Relaxed structures: HfPt2S3Se3

Sheets with different numbers of (001) layers were taken from layered HfPt2S3Se3, stacked as in the bulk. Indices refer to the conventional cell of the ordered crystal (Cm). Each sheet stands free in vacuum, and its atoms and in-plane lattice relaxed.

HfPt2S3Se3 (Cm), relaxed in rVV10 (our DFT code):
{"group": "Cm", "cell": {"a": 18.576, "b": 3.71, "c": 5.782, "beta": 92.11}, "sites": [["Hf", "2a", 0.3264, 0, 0.0077], ["Pt", "2a", 0.0011, 0, 0.0104], ["Pt", "2a", 0.1696, 0.5, 0.9913], ["S", "2a", 0.0612, 0.5, 0.2145], ["S", "2a", 0.2149, 0, 0.2427], ["S", "2a", 0.4477, 0, 0.7881], ["Se", "2a", 0.1093, 0, 0.7542], ["Se", "2a", 0.2773, 0.5, 0.7075], ["Se", "2a", 0.3924, 0.5, 0.2837]]}

A sheet of HfPt2S3Se3 (Cm), 1 layer, relaxed in HSE06+D3 (VASP):
9
Lattice="9.2452 0.0005 0 -0.7091 3.5503 0 0 0 16.3288" pbc="T T F"
Se 4.597 2.764 6.537
Se 2.006 0.401 6.831
S 8.02 1.602 6.947
Pt 0.011 0.002 8.222
Hf 5.83 1.164 8.232
Pt 2.652 2.376 8.167
S 0.671 1.98 9.386
S 3.766 0.752 9.577
Se 6.592 3.163 9.807

A sheet of HfPt2S3Se3 (Cm), 1 layer, relaxed in rVV10 (our DFT code):
9
Lattice="9.4158 -0.0053 0 -0.7244 3.6269 0 0 0 16.3288" pbc="T T F"
Se 4.701 2.825 6.465
Se 2.064 0.412 6.791
S 8.141 1.626 6.958
Pt 0.02 0.004 8.234
Hf 5.873 1.173 8.216
Pt 2.731 2.431 8.17
S 0.701 2.026 9.432
S 3.851 0.769 9.643
Se 6.684 3.221 9.797

A sheet of HfPt2S3Se3 (Cm), 1 layer, relaxed in r2SCAN+D3(BJ) (our DFT code):
9
Lattice="9.2752 -0.0044 0 -0.7132 3.5712 0 0 0 16.3288" pbc="T T F"
Se 4.619 2.779 6.524
Se 2.018 0.403 6.819
S 8.037 1.605 6.947
Pt 0.014 0.003 8.224
Hf 5.833 1.165 8.23
Pt 2.667 2.389 8.166
S 0.675 1.992 9.402
S 3.78 0.755 9.596
Se 6.604 3.176 9.799

A sheet of HfPt2S3Se3 (Cm), 2 layers, relaxed in HSE06+D3 (VASP):
18
Lattice="9.2446 0.0001 0 -0.7092 3.5508 0 0 0 22.1074" pbc="T T F"
Se 4.568 2.759 6.448
Se 1.997 0.399 6.782
S 7.999 1.598 6.921
Hf 5.771 1.153 8.149
Pt 2.648 2.375 8.117
Pt 0.001 0 8.184
S 0.668 1.98 9.34
S 3.752 0.749 9.535
Se 6.552 3.155 9.711
Se 4.45 2.735 12.526
Se 1.738 0.347 12.621
S 7.832 1.564 12.686
Pt 2.404 2.326 13.945
Pt 8.295 3.503 14.032
Hf 5.856 1.17 14.16
S 0.426 1.931 15.186
S 3.592 0.717 15.273
Se 6.439 3.132 15.805

A sheet of HfPt2S3Se3 (Cm), 2 layers, relaxed in rVV10 (our DFT code):
18
Lattice="9.4381 -0.0053 0 -0.7261 3.6356 0 0 0 22.1074" pbc="T T F"
Se 4.684 2.826 6.474
Se 2.061 0.412 6.836
S 8.146 1.627 7.029
Hf 5.842 1.167 8.217
Pt 2.735 2.436 8.215
Pt 0.012 0.002 8.295
S 0.703 2.031 9.477
S 3.859 0.771 9.692
Se 6.66 3.22 9.799
Se 4.565 2.802 12.434
Se 1.745 0.348 12.47
S 7.972 1.592 12.547
Pt 2.441 2.378 13.824
Pt 8.436 3.575 13.945
Hf 6.027 1.204 14.099
S 0.419 1.974 15.123
S 3.691 0.737 15.159
Se 6.542 3.197 15.787

A sheet of HfPt2S3Se3 (Cm), 2 layers, relaxed in r2SCAN+D3(BJ) (our DFT code):
18
Lattice="9.2789 -0.0052 0 -0.7138 3.5741 0 0 0 22.1074" pbc="T T F"
Se 4.602 2.777 6.499
Se 2.018 0.403 6.832
S 8.031 1.604 6.985
Hf 5.788 1.156 8.207
Pt 2.673 2.392 8.178
Pt 0.015 0.003 8.251
S 0.683 1.995 9.417
S 3.778 0.754 9.615
Se 6.577 3.172 9.768
Se 1.726 0.345 12.546
Se 4.461 2.749 12.465
S 7.852 1.568 12.61
Pt 2.397 2.337 13.875
Pt 8.307 3.517 13.975
Hf 5.883 1.175 14.102
S 0.414 1.941 15.139
S 3.604 0.72 15.205
Se 6.438 3.144 15.755

A sheet of HfPt2S3Se3 (Cm), 3 layers, relaxed in HSE06+D3 (VASP):
27
Lattice="9.2453 0 0 -0.7092 3.5512 0 0 0 27.8859" pbc="T T F"
Se 4.557 2.757 6.352
Se 1.976 0.395 6.676
S 7.988 1.595 6.818
Pt 2.629 2.371 8.008
Hf 5.767 1.152 8.053
Pt 8.521 3.548 8.083
S 0.653 1.977 9.239
S 3.732 0.745 9.421
Se 6.541 3.153 9.621
Se 4.391 2.723 12.334
Se 1.784 0.356 12.624
S 7.806 1.559 12.757
Hf 5.611 1.121 14.027
Pt 2.438 2.333 13.955
Pt 8.332 3.51 14.028
S 0.462 1.939 15.182
S 3.551 0.709 15.365
Se 6.366 3.118 15.596
Se 4.272 2.7 18.387
Se 1.561 0.312 18.484
S 7.656 1.529 18.551
Pt 2.227 2.291 19.809
Pt 8.12 3.468 19.896
Hf 5.677 1.134 20.023
S 0.25 1.896 21.049
S 3.415 0.682 21.137
Se 6.262 3.097 21.666

A sheet of HfPt2S3Se3 (Cm), 3 layers, relaxed in rVV10 (our DFT code):
27
Lattice="9.4441 -0.005 0 -0.7264 3.6371 0 0 0 27.8859" pbc="T T F"
Se 4.711 2.832 6.455
Se 2.064 0.412 6.802
S 8.174 1.632 7.008
Hf 5.876 1.173 8.202
Pt 2.746 2.44 8.172
Pt 0.031 0.006 8.278
S 0.723 2.036 9.459
S 3.862 0.771 9.637
Se 6.686 3.226 9.794
Se 4.509 2.792 12.282
Se 1.835 0.367 12.589
S 7.943 1.586 12.774
Hf 5.667 1.132 14.026
Pt 2.513 2.393 13.966
Pt 8.513 3.591 14.05
S 0.483 1.987 15.233
S 3.641 0.727 15.444
Se 6.467 3.183 15.598
Se 1.538 0.307 18.245
Se 4.359 2.762 18.209
S 7.769 1.552 18.329
Pt 2.234 2.337 19.6
Pt 8.235 3.536 19.722
Hf 5.818 1.162 19.875
S 3.483 0.696 20.935
S 0.212 1.934 20.899
Se 6.339 3.157 21.562

A sheet of HfPt2S3Se3 (Cm), 3 layers, relaxed in r2SCAN+D3(BJ) (our DFT code):
27
Lattice="9.2808 -0.0052 0 -0.714 3.5749 0 0 0 27.8859" pbc="T T F"
Se 4.615 2.781 6.474
Se 2.016 0.403 6.794
S 8.043 1.606 6.954
Pt 2.676 2.393 8.135
Pt 0.021 0.004 8.222
Hf 5.807 1.16 8.183
S 0.69 1.997 9.388
S 3.776 0.754 9.565
Se 6.589 3.175 9.751
Se 4.409 2.739 12.324
Se 1.788 0.357 12.612
S 7.825 1.563 12.757
Hf 5.613 1.121 14.025
Pt 2.446 2.347 13.953
Pt 8.36 3.528 14.033
S 0.46 1.951 15.199
S 3.561 0.711 15.383
Se 6.373 3.132 15.589
Se 1.533 0.306 18.337
Se 4.267 2.711 18.257
S 7.661 1.53 18.405
Pt 2.204 2.299 19.666
Pt 8.117 3.48 19.769
Hf 5.689 1.136 19.894
S 0.222 1.903 20.931
S 3.41 0.681 20.996
Se 6.247 3.106 21.547
